Crystal record: TiWRuCo (P4mm)

TiWRuCo was modelled from TiTaRuCo (P4mm; itself made from TiRu by substitution) by replacing Ta by W.

How was it computed?
PBE: plane-wave DFT (VASP), gave the structure
PET-OMat-S: machine-learned potential, relaxed for itself

Computing times, on virtual CPUs of a shared server
Method | k-points | One run
PBE (VASP) | 13×13×7 | not given
r2SCAN (GPAW) | 13×13×7 | 9.9 min on 4 CPUs
PET-OMat-S | n/a | 1 s on 1 CPU
One run is the wall time to compute the 4-atom cell from scratch, at fixed geometry with those k-points, plus any analysis of its bands, orbitals and charges, which differs between methods.

A machine-learned potential finds that this structure, once disturbed, distorts and gains at least 11 meV per atom. The plasma energy is the unscreened one, from the bands' slopes on the Fermi surface, which was sampled on a fine grid of its own, and not on the k-mesh. It is not the plasmon's energy, which is shifted by transitions between bands. Among metals that have been measured, Drude fits to optical data mostly come within 10% of such values for simple and noble metals. They are up to about 40% lower for transition metals and their compounds, and lower still for strongly correlated ones. The mean over directions is a root mean square. Spin-orbit coupling can matter with W: in tests on metals with 5d elements, it lowered the plasma energy by 5% typically and 17% at most. Bulk TiWRuCo was computed with parallel spins. At its relaxed geometry under PBE, the lower of two antiparallel starts ends within 15 meV per magnetic atom, so the true order is left open.

Where are the atoms?
The crystal is tetragonal (P4mm). Its primitive cell in fractional coordinates:
a, b, c = 2.927, 2.927, 6.533 Å; α, β, γ = 90°, 90°, 90°
Ti 0 0 0.0106
Co 0.5 0.5 0.2288
Ru 0.5 0.5 0.7668
W 0 0 0.4938

What does the calculation predict?
Property | Method and value
Formation energy (eV/atom) | PBE gives −0.180, PET-OMat-S gives −0.183
Spin moment per atom (μB) | PBE gives 0.20
Volume per atom (Å³) | PBE gives 13.99, PET-OMat-S gives 14.02
Drude plasma energy (mean over directions), in eV | PBE gives 4.58

It has no band gap in PBE, and the states at the Fermi level are mainly Co d and W d.

What is known of its stability?
At 0 K, PET-OMat-S finds it unstable, with imaginary vibration in a supercell of 16 atoms (down to 67i cm⁻¹).